Relaxed structures: CrGaB2O6

In CrGaB2O6, one B atom in 8 was replaced by Si or Zn. All runs used one cell of 40 atoms, in which the atoms and the lattice relaxed.

Si substituting for B in CrGaB2O6 (R-3), 1 in 8, spin-polarized, relaxed in r2SCAN (VASP):
{"group": "R3", "cell": {"a": 9.243, "c": 14.35}, "sites": [["B", "3a", 0, 0, 0.7524], ["B", "9b", 0.1637, 0.336, 0.0768], ["B", "9b", 0.167, 0.8299, 0.5835], ["Cr", "3a", 0, 0, 0.5043], ["Cr", "9b", 0.1671, 0.3373, 0.8348], ["Ga", "3a", 0, 0, 0.0017], ["Ga", "9b", 0.1733, 0.3507, 0.3309], ["O", "9b", 0.0033, 0.6518, 0.2463], ["O", "9b", 0.0096, 0.1668, 0.2545], ["O", "9b", 0.0166, 0.3368, 0.0846], ["O", "9b", 0.0218, 0.8316, 0.0804], ["O", "9b", 0.023, 0.186, 0.5857], ["O", "9b", 0.1495, 0.1495, 0.7507], ["O", "9b", 0.1696, 0.4851, 0.5852], ["O", "9b", 0.1727, 0.1535, 0.3996], ["Si", "3a", 0, 0, 0.3028]]}

Si substituting for B in CrGaB2O6 (R-3), 1 in 8, spin-polarized, relaxed in PBEsol (VASP):
{"group": "R3", "cell": {"a": 9.237, "c": 14.263}, "sites": [["B", "3a", 0, 0, 0.7529], ["B", "9b", 0.1638, 0.3359, 0.077], ["B", "9b", 0.1668, 0.8296, 0.5832], ["Cr", "3a", 0, 0, 0.5044], ["Cr", "9b", 0.1671, 0.3374, 0.8348], ["Ga", "3a", 0, 0, 0.0017], ["Ga", "9b", 0.1731, 0.351, 0.3307], ["O", "9b", 0.0009, 0.8504, 0.7511], ["O", "9b", 0.0022, 0.652, 0.2458], ["O", "9b", 0.0091, 0.1673, 0.2538], ["O", "9b", 0.0156, 0.3356, 0.085], ["O", "9b", 0.0206, 0.8302, 0.0807], ["O", "9b", 0.0235, 0.1848, 0.5854], ["O", "9b", 0.1683, 0.4851, 0.5849], ["O", "9b", 0.1716, 0.1526, 0.4], ["Si", "3a", 0, 0, 0.3039]]}

Zn substituting for B in CrGaB2O6 (R-3), 1 in 8, spin-polarized, relaxed in r2SCAN (VASP):
{"group": "R3", "cell": {"a": 9.278, "c": 14.188}, "sites": [["B", "3a", 0, 0, 0.7472], ["B", "9b", 0.0004, 0.4987, 0.7518], ["B", "9b", 0.0024, 0.507, 0.2508], ["Cr", "3a", 0, 0, 0.4986], ["Cr", "9b", 0.0099, 0.4992, 0.5036], ["Ga", "3a", 0, 0, 0.9982], ["Ga", "9b", 0.1643, 0.3346, 0.334], ["O", "9b", 0.0006, 0.3492, 0.752], ["O", "9b", 0.013, 0.6786, 0.5852], ["O", "9b", 0.018, 0.8371, 0.0881], ["O", "9b", 0.0243, 0.1819, 0.5834], ["O", "9b", 0.1491, 0.4751, 0.9186], ["O", "9b", 0.1499, 0.148, 0.7485], ["O", "9b", 0.1668, 0.6859, 0.0829], ["O", "9b", 0.1764, 0.4832, 0.5837], ["Zn", "3a", 0, 0, 0.2079]]}

Zn substituting for B in CrGaB2O6 (R-3), 1 in 8, spin-polarized, relaxed in PBEsol (VASP):
{"group": "R3", "cell": {"a": 9.271, "c": 14.11}, "sites": [["B", "3a", 0, 0, 0.7474], ["B", "9b", 0.0004, 0.4987, 0.7521], ["B", "9b", 0.0024, 0.5072, 0.2503], ["Cr", "3a", 0, 0, 0.4987], ["Cr", "9b", 0.009, 0.4985, 0.5037], ["Ga", "3a", 0, 0, 0.998], ["Ga", "9b", 0.1642, 0.3347, 0.3339], ["O", "9b", 0.0019, 0.3494, 0.7524], ["O", "9b", 0.013, 0.6772, 0.585], ["O", "9b", 0.0168, 0.8358, 0.0881], ["O", "9b", 0.0245, 0.1807, 0.5828], ["O", "9b", 0.1488, 0.4736, 0.9188], ["O", "9b", 0.1499, 0.1492, 0.7487], ["O", "9b", 0.168, 0.6858, 0.0834], ["O", "9b", 0.1752, 0.483, 0.5831], ["Zn", "3a", 0, 0, 0.2085]]}
